Relaxed structures: Ag2HgGeS2Te2

A uniaxial stress strained Ag2HgGeS2Te2 along [010]. Positive strain is tensile. Indices refer to the conventional cell of the ordered crystal (C2). The atoms and the rest of the lattice relaxed, so that the only stress is the imposed one.

Ag2HgGeS2Te2 (C2), relaxed in r2SCAN (our DFT code):
{"group": "C2", "cell": {"a": 13.4, "b": 5.975, "c": 5.966, "beta": 114.76}, "sites": [["Ag", "4c", 0.2472, 0.0119, 0.3162], ["Ge", "2b", 0, 0.946, 0.5], ["Hg", "2a", 0, 0.4579, 0], ["S", "4c", 0.1075, 0.7508, 0.3663], ["Te", "4c", 0.1365, 0.2052, 0.8472]]}

Ag2HgGeS2Te2 (C2), relaxed in LDA (CP2K):
{"group": "C2", "cell": {"a": 13.076, "b": 5.873, "c": 5.905, "beta": 115.03}, "sites": [["Ag", "4c", 0.2483, 0.007, 0.3152], ["Ge", "2b", 0, 0.9454, 0.5], ["Hg", "2a", 0, 0.4713, 0], ["S", "4c", 0.1113, 0.7485, 0.369], ["Te", "4c", 0.1379, 0.206, 0.8533]]}

Ag2HgGeS2Te2 (C2), -1.5% uniaxial strain along [010], relaxed in r2SCAN (our DFT code):
{"group": "C2", "cell": {"a": 13.482, "b": 5.884, "c": 6.0, "beta": 114.71}, "sites": [["Ag", "4c", 0.2464, 0.0122, 0.3167], ["Ge", "2b", 0, 0.9468, 0.5], ["Hg", "2a", 0, 0.4573, 0], ["S", "4c", 0.1072, 0.75, 0.3668], ["Te", "4c", 0.1364, 0.2056, 0.8475]]}

Ag2HgGeS2Te2 (C2), -1.5% uniaxial strain along [010], relaxed in PBEsol (our DFT code):
{"group": "C2", "cell": {"a": 13.243, "b": 5.834, "c": 5.987, "beta": 115.15}, "sites": [["Ag", "4c", 0.2465, 0.0093, 0.3129], ["Ge", "2b", 0, 0.9466, 0.5], ["Hg", "2a", 0, 0.4651, 0], ["S", "4c", 0.111, 0.7471, 0.3687], ["Te", "4c", 0.1385, 0.2075, 0.8531]]}

Ag2HgGeS2Te2 (C2), -1.5% uniaxial strain along [010], relaxed in LDA (CP2K):
{"group": "C2", "cell": {"a": 13.165, "b": 5.785, "c": 5.933, "beta": 114.93}, "sites": [["Ag", "4c", 0.2475, 0.0075, 0.316], ["Ge", "2b", 0, 0.9462, 0.5], ["Hg", "2a", 0, 0.4707, 0], ["S", "4c", 0.1109, 0.7477, 0.3693], ["Te", "4c", 0.138, 0.2063, 0.8536]]}

Ag2HgGeS2Te2 (C2), -3% uniaxial strain along [010], relaxed in r2SCAN (our DFT code):
{"group": "C2", "cell": {"a": 13.564, "b": 5.795, "c": 6.035, "beta": 114.64}, "sites": [["Ag", "4c", 0.2459, 0.0124, 0.3176], ["Ge", "2b", 0, 0.9478, 0.5], ["Hg", "2a", 0, 0.4569, 0], ["S", "4c", 0.1069, 0.7494, 0.3672], ["Te", "4c", 0.1364, 0.2058, 0.8481]]}

Ag2HgGeS2Te2 (C2), -3% uniaxial strain along [010], relaxed in PBEsol (our DFT code):
{"group": "C2", "cell": {"a": 13.329, "b": 5.745, "c": 6.017, "beta": 115.05}, "sites": [["Ag", "4c", 0.246, 0.0096, 0.3138], ["Ge", "2b", 0, 0.9476, 0.5], ["Hg", "2a", 0, 0.4647, 0], ["S", "4c", 0.1106, 0.7464, 0.369], ["Te", "4c", 0.1386, 0.2077, 0.8536]]}

Ag2HgGeS2Te2 (C2), -3% uniaxial strain along [010], relaxed in LDA (CP2K):
{"group": "C2", "cell": {"a": 13.251, "b": 5.697, "c": 5.961, "beta": 114.82}, "sites": [["Ag", "4c", 0.2469, 0.0078, 0.3172], ["Ge", "2b", 0, 0.9473, 0.5], ["Hg", "2a", 0, 0.47, 0], ["S", "4c", 0.1104, 0.747, 0.3693], ["Te", "4c", 0.1381, 0.2063, 0.8542]]}

Ag2HgGeS2Te2 (C2), -4.5% uniaxial strain along [010], relaxed in r2SCAN (our DFT code):
{"group": "C2", "cell": {"a": 13.644, "b": 5.705, "c": 6.072, "beta": 114.56}, "sites": [["Ag", "4c", 0.2456, 0.0123, 0.319], ["Ge", "2b", 0, 0.9491, 0.5], ["Hg", "2a", 0, 0.4565, 0], ["S", "4c", 0.1065, 0.7489, 0.3674], ["Te", "4c", 0.1364, 0.2058, 0.8489]]}

Ag2HgGeS2Te2 (C2), -4.5% uniaxial strain along [010], relaxed in PBEsol (our DFT code):
{"group": "C2", "cell": {"a": 13.418, "b": 5.656, "c": 6.048, "beta": 114.97}, "sites": [["Ag", "4c", 0.2456, 0.0097, 0.3156], ["Ge", "2b", 0, 0.949, 0.5], ["Hg", "2a", 0, 0.4638, 0], ["S", "4c", 0.11, 0.746, 0.369], ["Te", "4c", 0.1388, 0.2078, 0.8544]]}

Ag2HgGeS2Te2 (C2), -4.5% uniaxial strain along [010], relaxed in LDA (CP2K):
{"group": "C2", "cell": {"a": 13.336, "b": 5.609, "c": 5.989, "beta": 114.68}, "sites": [["Ag", "4c", 0.2468, 0.0079, 0.3191], ["Ge", "2b", 0, 0.9488, 0.5], ["Hg", "2a", 0, 0.4695, 0], ["S", "4c", 0.1098, 0.7467, 0.3691], ["Te", "4c", 0.1383, 0.2061, 0.855]]}

Ag2HgGeS2Te2 (C2), -4.5% uniaxial strain along [010], other dimensions held, relaxed in r2SCAN (our DFT code):
{"group": "C2", "cell": {"a": 13.4, "b": 5.705, "c": 5.966, "beta": 114.76}, "sites": [["Ag", "4c", 0.2423, 0.0275, 0.3217], ["Ge", "2b", 0, 0.9425, 0.5], ["Hg", "2a", 0, 0.4363, 0], ["S", "4c", 0.1049, 0.7468, 0.3565], ["Te", "4c", 0.14, 0.2061, 0.8422]]}

Ag2HgGeS2Te2 (C2), -4.5% uniaxial strain along [010], other dimensions held, relaxed in PBEsol (our DFT code):
{"group": "C2", "cell": {"a": 13.157, "b": 5.656, "c": 5.958, "beta": 115.24}, "sites": [["Ag", "4c", 0.2407, 0.0283, 0.3165], ["Ge", "2b", 0, 0.9405, 0.5], ["Hg", "2a", 0, 0.4393, 0], ["S", "4c", 0.1081, 0.7431, 0.357], ["Te", "4c", 0.1428, 0.2085, 0.8449]]}

Ag2HgGeS2Te2 (C2), -4.5% uniaxial strain along [010], other dimensions held, relaxed in LDA (CP2K):
{"group": "C2", "cell": {"a": 13.078, "b": 5.609, "c": 5.905, "beta": 115.03}, "sites": [["Ag", "4c", 0.2407, 0.0284, 0.3188], ["Ge", "2b", 0, 0.9391, 0.5], ["Hg", "2a", 0, 0.4429, 0], ["S", "4c", 0.1077, 0.7432, 0.3568], ["Te", "4c", 0.1425, 0.2073, 0.8436]]}
